Computed properties of Tl2PtIBr5 (I4mm)

This crystal was built from Tl2PtCl6 (Fm-3m) by replacing 83.3% of the Cl by Br in an ordered pattern, then replacing Cl by I.

Our DFT code relaxed the cell in r2SCAN, with our DFT code's soft PAW datasets, plane waves to 500 eV, Gaussian smearing of 0.02 eV. That geometry also served for the hybrid HSE06 (VASP). A copy was also relaxed with PBEsol (our DFT code) and the machine-learned potential SevenNet-0.

Computing times, on virtual CPUs of a shared AMD EPYC server
Method | k-points | One run
r2SCAN (our DFT code) | 5×5×5 | 87 s on 1 CPU
PBEsol (our DFT code) | 5×5×5 | 58 s on 1 CPU
SCAN+rVV10 (VASP) | 5×5×5 | not given
r2SCAN (our DFT code, second run) | 5×5×5 | 42 s on 1 CPU
HSE06 (VASP) | 3×3×3 | not given
DD-r2SCANH (our DFT code) | 3×3×3 | 78 s on 2 CPUs
SevenNet-0 | n/a | under 1 s on 1 CPU
One run is the wall time to compute the 9-atom cell from scratch, at fixed geometry with those k-points, plus any analysis of its bands, orbitals and charges, which differs between methods. One run of DD-r2SCANH (our DFT code) leaves out the run for its permittivity.

Spin-orbit coupling is left out of the properties listed below, though the crystal holds I, Pt and Tl. The formation energy's elemental references include the Br2 molecule and the I2 molecule.

Property | r2SCAN | HSE06 | PBEsol | SevenNet-0
Band gap (eV) | 0.98 | 1.60 | 0.61 | n/a
Formation energy (eV/atom) | −0.794 | n/a | −0.683 | −0.685
Volume per atom (Å³) | 32.18 | n/a | 30.44 | 34.18
Harmonic-mean hole mass (m_e) | 0.86 | n/a | 0.76 | n/a
Highest TO phonon at Γ (cm⁻¹) | 231 | n/a | 237 | 191

In r2SCAN the gap is nearly direct; the valence edge is mainly I p and Br p; the conduction edge is mainly Pt d and Br p. The hybrid DD-r2SCANH in our DFT code disagrees on the band gap, giving 2.08 eV.

At 0 K, r2SCAN finds a vibration that is very soft or unstable.

Tetragonal, I4mm (No. 107), with a = 7.365 Å, c = 10.679 Å
Br 8c (0.238, 0.238, 0.0055), 2a (0, 0, 0.2415)
I 2a (0, 0, 0.7588)
Pt 2a (0, 0, 0.0060)
Tl 4b (0, 1/2, 0.2359)

Pt has 5 Br at 2.48 to 2.51 and 1 I at 2.64 Å.